Relaxed structures: K2AuGaCl6

In K2AuGaCl6, every Au atom was replaced by Na, Cu, Ag or In. Each began in the structure of K2AuGaCl6, and the atoms and the lattice relaxed within its symmetry.

K2AuGaCl6 (Fm-3m), unstable to distortion according to a learned potential, relaxed in PBEsol (GPAW):
{"group": "Fm-3m", "cell": {"a": 10.02}, "sites": [["Au", "4b", 0, 0, 0.5], ["Cl", "24e", 0, 0, 0.2395], ["Ga", "4a", 0, 0, 0], ["K", "8c", 0.25, 0.25, 0.25]]}

K2NaGaCl6 (Fm-3m), unstable to distortion according to a learned potential, relaxed in PBEsol (GPAW) (doubtful):
{"group": "Fm-3m", "cell": {"a": 10.057}, "sites": [["Cl", "24e", 0, 0, 0.2348], ["Ga", "4a", 0, 0, 0], ["K", "8c", 0.25, 0.25, 0.25], ["Na", "4b", 0, 0, 0.5]]}

K2AgGaCl6 (Fm-3m), unstable to distortion according to a learned potential, relaxed in PBEsol (GPAW):
{"group": "Fm-3m", "cell": {"a": 9.99}, "sites": [["Ag", "4b", 0, 0, 0.5], ["Cl", "24e", 0, 0, 0.2381], ["Ga", "4a", 0, 0, 0], ["K", "8c", 0.25, 0.25, 0.25]]}

K2InGaCl6 (Fm-3m), unstable to distortion according to a learned potential, relaxed in PBEsol (GPAW):
{"group": "Fm-3m", "cell": {"a": 10.466}, "sites": [["Cl", "24e", 0, 0, 0.2281], ["Ga", "4a", 0, 0, 0], ["In", "4b", 0, 0, 0.5], ["K", "8c", 0.25, 0.25, 0.25]]}

K2InGaCl6 (Fm-3m), held on the lattice of K2AuGaCl6, relaxed in PBEsol (GPAW) (doubtful):
{"group": "Fm-3m", "cell": {"a": 10.024}, "sites": [["Cl", "24e", 0, 0, 0.2348], ["Ga", "4a", 0, 0, 0], ["In", "4b", 0, 0, 0.5], ["K", "8c", 0.25, 0.25, 0.25]]}
